Crystal record: Ca2YAgSe4 (P2/m)

The starting structure is a calculated one from the Alexandria database (agm004815492).

Method
We optimised the atoms and lattice with plane-wave HSE06 in our DFT code, keeping the symmetry. For comparison we relaxed it with r2SCAN (our DFT code), the machine-learned potential SevenNet-l3i5 and r2SCAN+D3(BJ)-ATM (our DFT code).

Computing times, on virtual CPUs of a shared AMD EPYC server
Method | k-points | One run
HSE06 (our DFT code) | 4×6×4 | 85 s on 4 CPUs
r2SCAN (our DFT code) | 4×6×4 | 77 s on 1 CPU
r2SCAN+D3(BJ)-ATM (our DFT code) | 4×6×4 | 49 s on 1 CPU
MS0 (VASP) | 4×6×4 | not given
DD-r2SCANH (VASP) | 2×4×2 | not given
SevenNet-l3i5 | n/a | under 1 s on 1 CPU
One run is the wall time to compute the 8-atom cell from scratch, at fixed geometry with those k-points, plus any analysis of its bands, orbitals and charges, which differs between methods. One run of DD-r2SCANH (VASP) leaves out the run for its permittivity.

Properties
Property | HSE06 | r2SCAN | SevenNet-l3i5 | r2SCAN+D3(BJ)-ATM
Band gap (eV) | 1.70 | 1.13 | n/a | 1.09
Formation energy (eV/atom) | −1.778 | −1.835 | −1.581 | −1.856
Volume per atom (Å³) | 25.19 | 25.12 | 25.47 | 24.74
Mean static permittivity | n/a | n/a | n/a | 16.3
Bulk modulus (GPa) | n/a | n/a | 53 | n/a
Harmonic-mean electron mass (m_e) | n/a | 0.458 | n/a | 0.451

In HSE06 the gap is indirect. LDA in the program VASP disagrees on the band gap, giving 0.38 eV. PBEsol in our DFT code disagrees on the band gap, giving 0.55 eV.

Stability
At 0 K, HSE06 finds no imaginary vibration at the zone centre, though PBEsol in our DFT code finds a vibration that is very soft or unstable.

Structure
The crystal is monoclinic (P2/m). Its primitive cell in extended XYZ format, in Å:
8
Lattice="7.1514 0 0.0248 0 4.1663 0 -2.4025 0 6.7541" pbc="T T T"
Ca 3.576 2.083 0.012
Ca 2.374 0 3.389
Se -0.038 0 5.013
Se 4.787 0 1.766
Se 1.131 2.083 1.724
Se 3.618 2.083 5.055
Y -1.201 2.083 3.377
Ag 0 0 0

Ca has 6 Se at 2.91 to 2.98 Å; Y has 6 Se at 2.86 to 2.89 Å; Ag has 6 Se at 2.93 to 2.94 Å.